Ta3Nb3C2N4 (Pmm2)

Ta3Nb3C2N4 was modelled from Nb3CN2 (P-6m2; itself made from NbN by substitution) by making a 1 + 1 superlattice of Nb and Ta (10-10) planes.

Method
We optimised the atoms and lattice with plane-wave PBEsol in VASP, keeping the symmetry. For comparison we relaxed it with the machine-learned potential PET-OMat-S.

Computing times, on virtual CPUs of a shared server
Method | k-points | One run
PBEsol (VASP) | 10×6×4 | not given
r2SCAN (Quantum ESPRESSO) | 10×6×4 | 7.7 min on 16 CPUs
PET-OMat-S | n/a | under 1 s on 1 CPU
One run is the wall time to compute the 12-atom cell from scratch, at fixed geometry with those k-points, plus any analysis of its bands, orbitals and charges, which differs between methods.

The density of states is a broadened average over interpolated bands, and can be 20% or more from the value at the Fermi level itself. The formation energy's elemental references include diamond-cubic C. The k-mesh alone can make changes of about 3% in the density of states, so its trend here is hardly resolved.

Structure
The crystal is orthorhombic, Pmm2 (No. 25), with a = 2.963 Å, b = 8.562 Å, c = 5.130 Å. Its sites are C 1c (1/2, 0, 0.001), 1a (0, 0, 0.498); N 2h (1/2, 0.337, 0.003), 2g (0, 0.337, 0.497); Ta 1d (1/2, 1/2, 0.333), 2h (1/2, 0.165, 0.333); Nb 1b (0, 1/2, 0.834), 2g (0, 0.166, 0.834).

Properties
Property | Method and value
Formation energy (eV/atom) | PBEsol gives −1.024, PET-OMat-S gives −0.909
Volume per atom (Å³) | PBEsol gives 10.84, PET-OMat-S gives 11.23
Bulk modulus (GPa) | PET-OMat-S gives 310
Density of states within 0.4 eV of E_F (states/eV per atom) | PBEsol gives 0.38

It has no band gap in PBEsol, and the states at the Fermi level are mainly Nb d and Ta d. Local-orbital LDA in the program SIESTA disagrees on the formation energy, giving −1.333 eV/atom.

Stability
At 0 K, PET-OMat-S finds no imaginary vibration in a supercell of 48 atoms.